Relaxed structures: AuAl2

Films of AuAl2 with (111) faces were cut to different thicknesses. Each has the bulk's composition, and bare surfaces. The in-plane lattice was held at the bulk's, and all atoms relaxed.

The (111) surface of AuAl2 (Fm-3m), 3.5 Å film, relaxed in r2SCAN (our DFT code):
3
Lattice="4.2498 0 0 -2.1249 3.6804 0 0 0 14.733" pbc="T T F"
Al 0 0 6.839
Au 0 2.454 7.367
Al 2.125 1.227 7.894

The (111) surface of AuAl2 (Fm-3m), 3.5 Å film, relaxed in PBEsol (our DFT code):
3
Lattice="4.2444 0 0 -2.1222 3.6758 0 0 0 14.733" pbc="T T F"
Al 0 0 6.82
Au 0 2.451 7.367
Al 2.122 1.225 7.913

The (111) surface of AuAl2 (Fm-3m), 3.5 Å film, relaxed in LDA (GPAW):
3
Lattice="4.2162 0 0 -2.1081 3.6513 0 0 0 14.733" pbc="T T F"
Al 0 0 6.796
Au 0 2.434 7.367
Al 2.108 1.217 7.937

The (111) surface of AuAl2 (Fm-3m), 6.9 Å film, relaxed in r2SCAN (our DFT code):
6
Lattice="4.2498 0 0 -2.1249 3.6804 0 0 0 18.1991" pbc="T T F"
Al 0 0 6.679
Au 0 2.454 7.363
Al 2.125 1.227 8.2
Al 0 2.454 10
Au 2.125 1.227 10.837
Al 0 0 11.52

The (111) surface of AuAl2 (Fm-3m), 6.9 Å film, relaxed in LDA (GPAW):
6
Lattice="4.2162 0 0 -2.1081 3.6513 0 0 0 18.1991" pbc="T T F"
Al 0 0 6.647
Au 0 2.434 7.364
Al 2.108 1.217 8.228
Al 0 2.434 9.971
Au 2.108 1.217 10.835
Al 0 0 11.552

The (111) surface of AuAl2 (Fm-3m), 10.4 Å film, relaxed in r2SCAN (our DFT code):
9
Lattice="4.2498 0 0 -2.1249 3.6804 0 0 0 21.6652" pbc="T T F"
Al 0 0 6.744
Au 0 2.454 7.405
Al 2.125 1.227 8.2
Al 0 2.454 10.003
Au 2.125 1.227 10.833
Al 0 0 11.663
Al 2.125 1.227 13.465
Au 0 0 14.26
Al 0 2.454 14.921

The (111) surface of AuAl2 (Fm-3m), 10.4 Å film, relaxed in PBEsol (our DFT code):
9
Lattice="4.2444 0 0 -2.1222 3.6758 0 0 0 21.6652" pbc="T T F"
Al 0 0 6.726
Au 0 2.451 7.396
Al 2.122 1.225 8.211
Al 0 2.451 9.994
Au 2.122 1.225 10.833
Al 0 0 11.671
Al 2.122 1.225 13.454
Au 0 0 14.269
Al 0 2.451 14.939

The (111) surface of AuAl2 (Fm-3m), 10.4 Å film, relaxed in LDA (GPAW):
9
Lattice="4.2162 0 0 -2.1081 3.6513 0 0 0 21.6652" pbc="T T F"
Al 0 0 6.696
Au 0 2.434 7.401
Al 2.108 1.217 8.232
Al 0 2.434 9.979
Au 2.108 1.217 10.833
Al 0 0 11.686
Al 2.108 1.217 13.433
Au 0 0 14.264
Al 0 2.434 14.969

The (111) surface of AuAl2 (Fm-3m), 13.9 Å film, relaxed in r2SCAN (our DFT code):
12
Lattice="4.2498 0 0 -2.1249 3.6804 0 0 0 25.1313" pbc="T T F"
Al 0 0 6.686
Au 0 2.454 7.376
Al 2.125 1.227 8.209
Al 0 2.454 9.968
Au 2.125 1.227 10.85
Al 0 0 11.674
Al 2.125 1.227 13.458
Au 0 0 14.282
Al 0 2.454 15.163
Al 0 0 16.922
Au 0 2.454 17.756
Al 2.125 1.227 18.445

The (111) surface of AuAl2 (Fm-3m), 13.9 Å film, relaxed in LDA (GPAW):
12
Lattice="4.2162 0 0 -2.1081 3.6513 0 0 0 25.1313" pbc="T T F"
Al 0 0 6.707
Au 0 2.434 7.413
Al 2.108 1.217 8.249
Al 0 2.434 9.984
Au 2.108 1.217 10.86
Al 0 0 11.687
Al 2.108 1.217 13.445
Au 0 0 14.271
Al 0 2.434 15.147
Al 0 0 16.882
Au 0 2.434 17.718
Al 2.108 1.217 18.425
